Relaxed structures: Zr2CS

The amount of Cl in Zr2CS was varied, by putting it in place of one S atom in cells of 32 and 16 atoms. In each cell the atoms and the lattice relaxed.

Cl substituting for S in Zr2CS (P63/mmc), 12.5% Cl, relaxed in PBEsol (VASP):
{"group": "P-6m2", "cell": {"a": 6.777, "c": 12.145}, "sites": [["C", "2i", "2/3", "1/3", 0.252], ["C", "6n", 0.1667, 0.3334, 0.2504], ["Cl", "1a", 0, 0, 0], ["S", "1d", "1/3", "2/3", 0.5], ["S", "3j", 0.5008, 0.0015, 0], ["S", "3k", 0.3329, 0.1664, 0.5], ["Zr", "2g", 0, 0, 0.351], ["Zr", "2h", "1/3", "2/3", 0.1493], ["Zr", "6n", 0.0005, 0.5002, 0.352], ["Zr", "6n", 0.3389, 0.1695, 0.1519]]}

Cl substituting for S in Zr2CS (P63/mmc), 25% Cl, relaxed in PBEsol (VASP):
16
Lattice="3.3825 0 0 -1.6913 2.9294 0 0 0 24.5251" pbc="T T T"
Zr 0 1.953 1.066
Cl 1.691 0.976 3.066
Zr 0 1.953 5.065
C 0 0 6.229
Zr 1.691 0.976 7.467
S 0 1.953 9.264
Zr 1.691 0.976 11.068
C 0 0 12.297
Zr 0 1.953 13.525
S 1.691 0.976 15.328
Zr 0 1.953 17.132
C 0 0 18.36
Zr 1.691 0.976 19.588
S 0 1.953 21.392
Zr 1.691 0.976 23.19
C 0 0 24.428
